Relaxed structures: MgLaZn2In

In MgLaZn2In, a fraction x of the La atoms was replaced by Y. Every composition used one cell of 10 atoms with 2 of these sites, and the atoms and the lattice relaxed.

MgLaZn2In (F222), relaxed in r2SCAN (our DFT code):
{"group": "F222", "cell": {"a": 6.245, "b": 6.263, "c": 11.5}, "sites": [["In", "4d", 0.25, 0.25, 0.75], ["La", "4a", 0, 0, 0], ["Mg", "4c", 0.25, 0.25, 0.25], ["Zn", "8g", 0, 0, 0.3941]]}

MgLaZn2In (F222), relaxed in rev-vdW-DF2 (VASP):
{"group": "F222", "cell": {"a": 6.216, "b": 6.244, "c": 11.533}, "sites": [["In", "4d", 0.25, 0.25, 0.75], ["La", "4a", 0, 0, 0], ["Mg", "4c", 0.25, 0.25, 0.25], ["Zn", "8g", 0, 0, 0.3943]]}

MgLaZn2In (F222), relaxed in rMS-RPBEl (VASP):
{"group": "F222", "cell": {"a": 6.232, "b": 6.286, "c": 11.599}, "sites": [["In", "4d", 0.25, 0.25, 0.75], ["La", "4a", 0, 0, 0], ["Mg", "4c", 0.25, 0.25, 0.25], ["Zn", "8g", 0, 0, 0.3942]]}

MgLaZn2In (F222), relaxed in r2SCAN+SOC (our DFT code):
{"group": "F222", "cell": {"a": 6.25, "b": 6.271, "c": 11.466}, "sites": [["In", "4d", 0.25, 0.25, 0.75], ["La", "4a", 0, 0, 0], ["Mg", "4c", 0.25, 0.25, 0.25], ["Zn", "8g", 0, 0, 0.3939]]}

MgLaZn2In (F222), relaxed in HSE06 (our DFT code):
{"group": "F222", "cell": {"a": 6.281, "b": 6.302, "c": 11.559}, "sites": [["In", "4d", 0.25, 0.25, 0.75], ["La", "4a", 0, 0, 0], ["Mg", "4c", 0.25, 0.25, 0.25], ["Zn", "8g", 0, 0, 0.3936]]}

Mg2LaYZn4In2 (C222), relaxed in PBEsol (our DFT code):
{"group": "C222", "cell": {"a": 6.085, "b": 11.44, "c": 6.058}, "sites": [["In", "4k", 0.25, 0.25, 0.75], ["La", "2c", 0, 0.5, 0.5], ["Mg", "4k", 0.25, 0.25, 0.2478], ["Y", "2a", 0, 0, 0], ["Zn", "4g", 0, 0.3961, 0], ["Zn", "4h", 0, 0.1038, 0.5]]}

Mg2LaYZn4In2 (C222), relaxed in rev-vdW-DF2 (VASP):
{"group": "C222", "cell": {"a": 6.127, "b": 11.547, "c": 6.1}, "sites": [["In", "4k", 0.25, 0.25, 0.7499], ["La", "2c", 0, 0.5, 0.5], ["Mg", "4k", 0.25, 0.25, 0.2477], ["Y", "2a", 0, 0, 0], ["Zn", "4g", 0, 0.396, 0], ["Zn", "4h", 0, 0.1039, 0.5]]}

Mg2LaYZn4In2 (C222), relaxed in rMS-RPBEl (VASP):
{"group": "C222", "cell": {"a": 6.153, "b": 11.561, "c": 6.148}, "sites": [["In", "4k", 0.25, 0.25, 0.7498], ["La", "2c", 0, 0.5, 0.5], ["Mg", "4k", 0.25, 0.25, 0.2478], ["Y", "2a", 0, 0, 0], ["Zn", "4g", 0, 0.3959, 0], ["Zn", "4h", 0, 0.104, 0.5]]}

Mg2LaYZn4In2 (C222), relaxed in r2SCAN+SOC (our DFT code):
{"group": "C222", "cell": {"a": 6.147, "b": 11.496, "c": 6.119}, "sites": [["In", "4k", 0.25, 0.25, 0.7502], ["La", "2c", 0, 0.5, 0.5], ["Mg", "4k", 0.25, 0.25, 0.2474], ["Y", "2a", 0, 0, 0], ["Zn", "4g", 0, 0.3959, 0], ["Zn", "4h", 0, 0.1041, 0.5]]}

Mg2LaYZn4In2 (C222), relaxed in HSE06 (our DFT code):
{"group": "C222", "cell": {"a": 6.181, "b": 11.605, "c": 6.15}, "sites": [["In", "4k", 0.25, 0.25, 0.7497], ["La", "2c", 0, 0.5, 0.5], ["Mg", "4k", 0.25, 0.25, 0.2478], ["Y", "2a", 0, 0, 0], ["Zn", "4g", 0, 0.3956, 0], ["Zn", "4h", 0, 0.1043, 0.5]]}

MgYZn2In (F222), relaxed in r2SCAN (our DFT code):
{"group": "F222", "cell": {"a": 6.004, "b": 6.035, "c": 11.477}, "sites": [["In", "4d", 0.25, 0.25, 0.75], ["Mg", "4c", 0.25, 0.25, 0.25], ["Y", "4a", 0, 0, 0], ["Zn", "8g", 0, 0, 0.3975]]}

MgYZn2In (F222), relaxed in PBEsol (our DFT code):
{"group": "F222", "cell": {"a": 5.95, "b": 5.981, "c": 11.424}, "sites": [["In", "4d", 0.25, 0.25, 0.75], ["Mg", "4c", 0.25, 0.25, 0.25], ["Y", "4a", 0, 0, 0], ["Zn", "8g", 0, 0, 0.3976]]}

MgYZn2In (F222), relaxed in rev-vdW-DF2 (VASP):
{"group": "F222", "cell": {"a": 5.987, "b": 6.018, "c": 11.534}, "sites": [["In", "4d", 0.25, 0.25, 0.75], ["Mg", "4c", 0.25, 0.25, 0.25], ["Y", "4a", 0, 0, 0], ["Zn", "8g", 0, 0, 0.3977]]}

MgYZn2In (F222), relaxed in rMS-RPBEl (VASP):
{"group": "F222", "cell": {"a": 6.027, "b": 6.048, "c": 11.603}, "sites": [["In", "4d", 0.25, 0.25, 0.75], ["Mg", "4c", 0.25, 0.25, 0.25], ["Y", "4a", 0, 0, 0], ["Zn", "8g", 0, 0, 0.3983]]}

MgYZn2In (F222), relaxed in r2SCAN+SOC (our DFT code):
{"group": "F222", "cell": {"a": 6.0, "b": 6.033, "c": 11.48}, "sites": [["In", "4d", 0.25, 0.25, 0.75], ["Mg", "4c", 0.25, 0.25, 0.25], ["Y", "4a", 0, 0, 0], ["Zn", "8g", 0, 0, 0.3975]]}

MgYZn2In (F222), relaxed in HSE06 (our DFT code):
{"group": "F222", "cell": {"a": 6.037, "b": 6.069, "c": 11.591}, "sites": [["In", "4d", 0.25, 0.25, 0.75], ["Mg", "4c", 0.25, 0.25, 0.25], ["Y", "4a", 0, 0, 0], ["Zn", "8g", 0, 0, 0.3972]]}
